Relaxed structures: Cu3V2O8

In Cu3V2O8, one O atom in 16 (site 2 of 4) was replaced by P, Cl or Se. All runs used one cell of 26 atoms, in which the atoms and the lattice relaxed.

P substituting for O (site 2 of 4) in Cu3V2O8 (P21/c), 1 in 16, spin-polarized, not the ground state, relaxed in r2SCAN:
26
Lattice="-6.2706 0.0776 0.1319 2.4931 -0.3306 -5.7908 0.1125 -8.6392 -0.323" pbc="T T T"
O -3.693 -7.008 -5.898
O 0.698 -8.821 -5.409
V -2.581 -5.731 -5.385
Cu 0.789 -6.78 -5.287
O -1.079 -6.4 -5.213
O 1.507 -4.848 -5.228
O -1.543 -2.041 -4.198
V -0.095 -1.17 -3.798
O -3.247 -8.649 -3.552
Cu -3.29 -1.938 -3.491
O 1.139 -2.315 -3.247
P -2.468 -4.951 -2.953
O -4.94 -6.622 -2.9
Cu -4.363 -3.968 -2.652
O -0.545 -0.174 -2.544
Cu -0.454 -6.902 -2.433
O -1.157 -4.261 -2.385
V -3.755 -7.691 -2.302
O -2.356 -6.384 -2.147
O -5.008 -4.152 -0.769
V -1.046 -3.356 -0.697
O -2.548 -2.676 -0.723
O -4.493 -0.018 -0.726
Cu -4.344 -2.18 -0.374
O -0.005 -2.007 -0.306
Cu -0.069 -0.069 -0.089

P substituting for O (site 2 of 4) in Cu3V2O8 (P21/c), 1 in 16, spin-polarized, not the ground state, relaxed in PBEsol (doubtful):
26
Lattice="-6.1674 0.098 0.1285 2.444 -0.4168 -6.0292 0.1381 -8.4457 -0.4639" pbc="T T T"
O 0.726 -8.719 -5.763
V -2.589 -5.608 -5.708
Cu 0.729 -6.69 -5.616
O 1.598 -4.816 -5.517
O -1.092 -6.289 -5.444
O -1.561 -2.041 -4.394
V -0.056 -1.254 -4.003
O -3.312 -8.476 -3.772
Cu -3.263 -1.995 -3.633
O 1.106 -2.488 -3.482
P -2.335 -4.854 -3.191
O -4.858 -6.169 -3.064
Cu -4.428 -4.184 -2.96
O -0.391 -0.228 -2.737
V -3.784 -7.469 -2.549
Cu -0.379 -6.922 -2.464
O -1.121 -4.119 -2.527
O -2.283 -6.278 -2.39
O -4.234 -8.372 -1.197
O -4.87 -4.053 -0.937
V -0.983 -3.271 -0.799
O -2.495 -2.632 -0.76
O 0.066 -6.574 -0.389
O 0.032 -1.932 -0.408
Cu -4.233 -2.132 -0.34
Cu -0.026 -0.07 -0.015

Cl substituting for O (site 2 of 4) in Cu3V2O8 (P21/c), 1 in 16, spin-polarized, not the ground state, relaxed in r2SCAN:
26
Lattice="-6.2833 -0.0033 -0.0049 2.3517 -0.1477 -6.2722 -0.0007 -8.0621 -0.1812" pbc="T T T"
O -3.861 -6.391 -6.292
O 0.71 -4.278 -5.877
Cu 0.524 -6.202 -5.837
V -2.608 -5.316 -5.71
O 0.633 -8.149 -5.612
O -1.273 -6.152 -5.214
O -1.507 -1.73 -4.627
V -0.09 -0.961 -4.091
Cl -3.075 -4.131 -3.871
Cu -3.242 -1.793 -3.802
O -3.482 -7.989 -3.705
O 1.097 -2.153 -3.501
Cu 1.008 -4.028 -3.122
O -0.506 -8.006 -3.007
O -5.135 -5.926 -2.842
Cu -0.735 -6.161 -2.489
V -3.908 -7.125 -2.347
O -0.691 -4.157 -2.19
O -2.495 -6.351 -1.775
O -2.625 -2.263 -1.44
V -1.261 -3.123 -0.904
O -4.534 -0.14 -0.94
Cu -4.382 -2.097 -0.713
O -4.551 -4.037 -0.572
O -0.02 -1.976 -0.352
Cu -0.004 -0.089 -0.075

Cl substituting for O (site 2 of 4) in Cu3V2O8 (P21/c), 1 in 16, spin-polarized, not the ground state, relaxed in PBEsol:
26
Lattice="-6.2501 -0.0101 -0.0232 2.3209 -0.1576 -6.359 -0.0099 -8.0383 -0.2005" pbc="T T T"
O -3.866 -6.409 -6.39
Cu 0.487 -6.202 -5.969
O 0.703 -4.296 -6.015
V -2.646 -5.304 -5.796
O 0.604 -8.137 -5.725
O -1.289 -6.135 -5.347
O -1.515 -1.718 -4.653
V -0.084 -0.953 -4.153
Cl -3.069 -4.125 -3.941
Cu -3.237 -1.794 -3.865
O -3.5 -7.984 -3.753
O 1.092 -2.16 -3.564
O -0.485 -7.952 -3.098
Cu 1.016 -4.012 -3.14
O -5.1 -5.897 -2.85
Cu -0.729 -6.147 -2.523
V -3.898 -7.121 -2.383
O -0.701 -4.156 -2.255
O -2.473 -6.357 -1.82
O -2.645 -2.288 -1.487
V -1.262 -3.127 -0.957
O -4.51 -0.167 -0.95
Cu -4.39 -2.109 -0.783
O -4.58 -4.01 -0.579
O -0.044 -1.956 -0.407
Cu -0.003 -0.093 -0.071

Se substituting for O (site 2 of 4) in Cu3V2O8 (P21/c), 1 in 16, spin-polarized, not the ground state, relaxed in r2SCAN:
26
Lattice="-6.272 0.0026 -0.0681 2.286 -0.0904 -6.5592 0.0057 -8.0101 -0.1151" pbc="T T T"
O -3.932 -6.291 -6.601
O 0.635 -4.206 -6.176
Cu 0.47 -6.113 -6.077
V -2.656 -5.225 -5.991
O 0.616 -8.035 -5.786
O -1.324 -6.113 -5.552
O -1.59 -1.581 -4.917
V -0.152 -0.888 -4.335
Cu -3.344 -1.755 -4.174
Se -3.026 -4.064 -3.968
O -3.546 -7.925 -3.8
O 0.985 -2.127 -3.756
O -0.53 -7.884 -3.176
Cu 1.007 -3.986 -3.218
O -5.129 -5.853 -2.839
Cu -0.737 -6.1 -2.503
V -3.914 -7.084 -2.418
O -0.673 -4.106 -2.195
O -2.486 -6.354 -1.825
O -2.589 -2.206 -1.381
O -4.559 -0.161 -1.081
V -1.244 -3.1 -0.889
Cu -4.366 -2.08 -0.77
O -4.539 -3.971 -0.538
O 0.002 -1.951 -0.319
Cu 0.006 -0.08 -0.075

Se substituting for O (site 2 of 4) in Cu3V2O8 (P21/c), 1 in 16, spin-polarized, not the ground state, relaxed in PBEsol (doubtful):
26
Lattice="-6.2813 -0.0128 -0.0677 2.2871 -0.1167 -6.3316 -0.0136 -8.0248 -0.1498" pbc="T T T"
O -3.955 -6.353 -6.367
Cu 0.444 -6.142 -5.867
O 0.727 -4.242 -5.938
V -2.707 -5.258 -5.778
O 0.546 -8.088 -5.646
O -1.332 -6.042 -5.259
O -1.566 -1.706 -4.697
V -0.126 -0.958 -4.164
Cu -3.307 -1.809 -3.99
O -3.558 -7.985 -3.772
Se -3.062 -4.106 -3.708
O 1.086 -2.169 -3.579
Cu 0.99 -4 -3.159
O -0.513 -7.965 -3.043
O -5.198 -5.861 -2.916
Cu -0.785 -6.15 -2.494
V -3.964 -7.099 -2.418
O -0.74 -4.12 -2.29
O -2.549 -6.352 -1.834
O -2.601 -2.242 -1.329
O -4.549 -0.143 -1.023
V -1.222 -3.107 -0.906
Cu -4.385 -2.086 -0.755
O -4.62 -3.974 -0.572
O -0.009 -1.925 -0.381
Cu -0.015 -0.066 -0.092
